Relaxed structures: Sc3RhIn3Sn2

Films of Sc3RhIn3Sn2 with (10-10) faces were cut to different thicknesses. Each has the bulk's composition, and bare surfaces. Indices refer to the conventional cell of the ordered crystal (P-62m). The in-plane lattice was held at the bulk's, and all atoms relaxed.

Sc3RhIn3Sn2 (P-62m), relaxed in PBEsol:
{"group": "P-62m", "cell": {"a": 7.313, "c": 4.142}, "sites": [["In", "3g", 0, 0.2411, 0.5], ["Rh", "1a", 0, 0, 0], ["Sc", "3f", 0, 0.6116, 0], ["Sn", "2d", "1/3", "2/3", 0.5]]}

The (10-10) surface of Sc3RhIn3Sn2 (P-62m), 6.3 Å film, relaxed in r2SCAN:
9
Lattice="7.3596 0 0 0 4.2034 0 0 0 17.9197" pbc="T T F"
Sn 0.069 2.102 6.596
Sc 2.233 0 6.744
In 4.578 2.102 7.379
Rh 3.661 0 8.96
Sc 6.603 0 8.96
In 1.736 2.102 8.96
In 4.578 2.102 10.541
Sc 2.233 0 11.175
Sn 0.069 2.102 11.323

The (10-10) surface of Sc3RhIn3Sn2 (P-62m), 6.3 Å film, relaxed in PBEsol:
9
Lattice="7.3131 0 0 0 4.1419 0 0 0 17.9197" pbc="T T F"
Sn 0.063 2.071 6.593
Sc 2.237 0 6.744
In 4.549 2.071 7.375
Rh 3.627 0 8.96
Sc 6.55 0 8.96
In 1.72 2.071 8.96
In 4.549 2.071 10.544
Sc 2.237 0 11.176
Sn 0.063 2.071 11.327

The (10-10) surface of Sc3RhIn3Sn2 (P-62m), 12.7 Å film, relaxed in r2SCAN:
18
Lattice="7.3596 0 0 0 4.2034 0 0 0 24.2529" pbc="T T F"
Sn 0.052 2.102 6.709
Sc 2.19 0 6.758
In 4.507 2.102 7.239
Sc 6.571 0 8.836
Rh 3.652 0 8.981
In 1.845 2.102 8.989
In 4.633 2.102 10.357
Sn 0.022 2.102 11.155
Sc 2.287 0 11.418
Sc 5.967 0 12.835
Sn 3.701 2.102 13.098
In 0.953 2.102 13.896
Rh 7.332 0 15.272
In 5.524 2.102 15.263
Sc 2.891 0 15.417
In 0.827 2.102 17.014
Sc 5.87 0 17.495
Sn 3.732 2.102 17.544

The (10-10) surface of Sc3RhIn3Sn2 (P-62m), 12.7 Å film, relaxed in PBEsol:
18
Lattice="7.3131 0 0 0 4.1419 0 0 0 24.2529" pbc="T T F"
Sn 0.056 2.071 6.698
Sc 2.214 0 6.77
In 4.497 2.071 7.268
Sc 6.534 0 8.885
Rh 3.627 0 8.992
In 1.818 2.071 8.992
In 4.593 2.071 10.39
Sn 0.012 2.071 11.145
Sc 2.245 0 11.435
Sc 5.901 0 12.818
Sn 3.669 2.071 13.108
In 0.936 2.071 13.863
Rh 7.283 0 15.261
In 5.475 2.071 15.261
Sc 2.878 0 15.368
In 0.84 2.071 16.985
Sc 5.871 0 17.483
Sn 3.713 2.071 17.555

The (10-10) surface of Sc3RhIn3Sn2 (P-62m), 19.0 Å film, relaxed in r2SCAN:
27
Lattice="7.3596 0 0 0 4.2034 0 0 0 30.5861" pbc="T T F"
Sn 0.058 2.102 6.641
Sc 2.205 0 6.708
In 4.509 2.102 7.202
Sc 6.557 0 8.802
In 1.838 2.102 8.931
Rh 3.649 0 8.961
In 4.599 2.102 10.342
Sn 0 2.102 11.073
Sc 2.29 0 11.369
Sc 5.941 0 12.803
Sn 3.701 2.102 13.136
In 0.899 2.102 13.77
Rh 0.002 0 15.293
Sc 2.866 0 15.293
In 5.596 2.102 15.293
In 0.899 2.102 16.816
Sn 3.701 2.102 17.45
Sc 5.941 0 17.783
Sc 2.29 0 19.217
Sn 0 2.102 19.513
In 4.599 2.102 20.245
Rh 3.649 0 21.625
In 1.838 2.102 21.655
Sc 6.557 0 21.784
In 4.509 2.102 23.384
Sc 2.205 0 23.878
Sn 0.058 2.102 23.945

The (10-10) surface of Sc3RhIn3Sn2 (P-62m), 19.0 Å film, relaxed in PBEsol:
27
Lattice="7.3131 0 0 0 4.1419 0 0 0 30.5861" pbc="T T F"
Sn 0.064 2.071 6.654
Sc 2.235 0 6.752
In 4.506 2.071 7.265
Sc 6.523 0 8.883
Rh 3.624 0 8.994
In 1.815 2.071 8.962
In 4.565 2.071 10.398
Sn 7.307 2.071 11.094
Sc 2.254 0 11.417
Sc 5.886 0 12.816
Sn 3.67 2.071 13.153
In 0.891 2.071 13.77
Sc 2.853 0 15.293
Rh 7.309 0 15.293
In 5.544 2.071 15.293
In 0.891 2.071 16.816
Sn 3.67 2.071 17.433
Sc 5.886 0 17.77
Sc 2.254 0 19.169
Sn 7.307 2.071 19.492
In 4.565 2.071 20.188
Rh 3.624 0 21.592
In 1.815 2.071 21.624
Sc 6.523 0 21.704
In 4.506 2.071 23.321
Sc 2.235 0 23.834
Sn 0.064 2.071 23.932
